MnGaAl3O7 (Cmme)

The starting structure is that of CaAlB3O7 (Cmme), with Ca replaced by Mn, Al replaced by Ga, and B replaced by Al.

VASP relaxed the atoms and the lattice in PBE+U, with PBE PAW potentials (O, Al, Mn_pv, Ga_d), a 520 eV cutoff, Gaussian smearing of 0.05 eV, U = 3.9 eV on Mn d and 3×3×5 k-points along the computed cell's own vectors. r2SCAN was run once at that geometry, with no U, from the same starting spins. The spins are collinear and spin–orbit coupling is left out, so no moment has an orbital part. An atom's moment is the part within a sphere round it, so the atoms' moments needn't add up to the cell's. In a test, such moments on V to Ni lay typically 0.2 to 0.4 μB from measured ordered moments. In a test, a search of spin orders like the one below ended with antiparallel spins for three in four known antiferromagnets, and with parallel ones for seven in eight ferromagnets.

Computing times, on virtual CPUs of a shared server
Method | k-points | Work | Runs | Total CPU time
PBE+U (VASP) | 3×3×5 | 1 cell of 24 atoms, relaxed | 3 | 32 min
r2SCAN (VASP) | 3×3×5 | 1 cell of 24 atoms, fixed geometry | 1 | 22 min
A total includes any relaxation, mostly from another method's geometry, and further runs for band edges, spin states, other properties or references, whose cells and meshes can differ.

A machine-learned potential finds that the relaxed structure, once disturbed, distorts and gains about 159 meV per atom or more. The PBE+U formation energy is against the pure elements, each relaxed by the same method but with no U on Mn. It includes the fitted corrections of Wang et al. (2021) that the Materials Project uses: −0.687 eV for each O and −1.668 eV for each Mn. In a test on known compounds, such values lay typically 0.05 eV per atom from measured enthalpies, and over 0.18 in one case of ten. It doesn't show whether the crystal is stable against other compounds.

The crystal is orthorhombic (Cmme). Its 24-atom cell in fractional coordinates:
a, b, c = 8.127, 8.127, 4.871 Å; α, β, γ = 90°, 90°, 112.82°
O 0.1244 0.8756 0.2109
O 0.6244 0.3756 0.7891
O 0.2782 0.4254 0.7318
O 0.5746 0.7218 0.7318
O 0.2218 0.0746 0.7318
O 0.7218 0.5746 0.2682
O 0.9254 0.7782 0.7318
O 0.8756 0.1244 0.7891
O 0.4254 0.2782 0.2682
O 0.75 0.25 0.2781
O 0.25 0.75 0.7219
O 0.7782 0.9254 0.2682
O 0.0746 0.2218 0.2682
O 0.3756 0.6244 0.2109
Al 0.8645 0.1355 0.434
Al 0.3645 0.6355 0.566
Al 0.25 0.25 0.5
Al 0.6355 0.3645 0.434
Al 0.1355 0.8645 0.566
Al 0.75 0.75 0.5
Mn 0 0.5 0
Mn 0.5 0 0
Ga 0.5 0.5 0
Ga 0 0 0

Spin moments in μB, in the same order of atoms:
PBE+U: 0.00 0.00 0.00 0.00 0.00 0.00 0.00 0.00 0.00 0.01 0.01 0.00 0.00 0.00 0.00 0.00 0.00 0.00 0.00 0.00 4.72 4.72 0.00 0.00
r2SCAN: 0.01 0.01 0.01 0.01 0.01 0.01 0.01 0.01 0.01 0.02 0.02 0.01 0.01 0.01 0.00 0.00 0.00 0.00 0.00 0.00 4.67 4.67 0.00 0.00

Net spin moment of the 24-atom cell: PBE+U gives 10.00 μB, r2SCAN gives 10.00 μB
Formation energy: PBE+U gives −2.648 eV/atom
Volume: PBE+U gives 12.36 Å³ per atom

In PBE+U the state given has parallel spins, and a gap at the computed k-points. Its spins started with sizes of 5 μB on Mn. The crystal was first relaxed from a start with parallel spins, and one other pattern of signs was then tried at that geometry. The first state is the one given. The other had antiparallel spins that cancel, and lay within 1 meV per atom of Mn of it, above or below. So small a difference leaves the true order open. The relaxation kept the symmetry of the atoms and their starting spins. Any distortions of under 0.02 Å were then averaged out.